BaAg3Ga4 (P4/mmm)

BaAg3Ga4 was built from BaCu3Ga4 (P4/mmm; itself made from SrAu3Ga4 by substitution) by replacing Cu by Ag.

How was it computed?
PBE: plane-wave DFT (VASP), gave the structure
PET-OMat-S: machine-learned potential, relaxed for itself

Computing times, on virtual CPUs of a shared server
Method | k-points | One run
PBE (VASP) | 8×8×4 | 4.3 min on 1 CPU
PET-OMat-S | n/a | under 1 s on 1 CPU
One run is the wall time to compute the 8-atom cell from scratch, at fixed geometry with those k-points, plus any analysis of its bands, orbitals and charges, which differs between methods.

The density of states is a broadened average over interpolated bands, and can be 20% or more from the value at the Fermi level itself.

Where are the atoms?
The crystal is tetragonal (P4/mmm). Its primitive cell in POSCAR format:
BaAg3Ga4
1.0
4.6673 0 0
0 4.6673 0
0 0 8.3949
Ag Ga Ba
3 4 1
Direct
0.5 0.5 0.3306
0.5 0.5 0.6694
0 0 0
0 0.5 0.167
0 0.5 0.833
0.5 0 0.167
0.5 0 0.833
0 0 0.5

What does the calculation predict?
Method | Formation energy (eV/atom) | Volume per atom (Å³) | Bulk modulus (GPa) | Density of states at E_F (states/eV per atom)
PBE | −0.192 | 22.86 | n/a | 0.49
PET-OMat-S | −0.192 | 22.85 | 50 | n/a

It has no band gap in PBE.

What is known of its stability?
At 0 K, PET-OMat-S finds no imaginary vibration in a supercell of 64 atoms.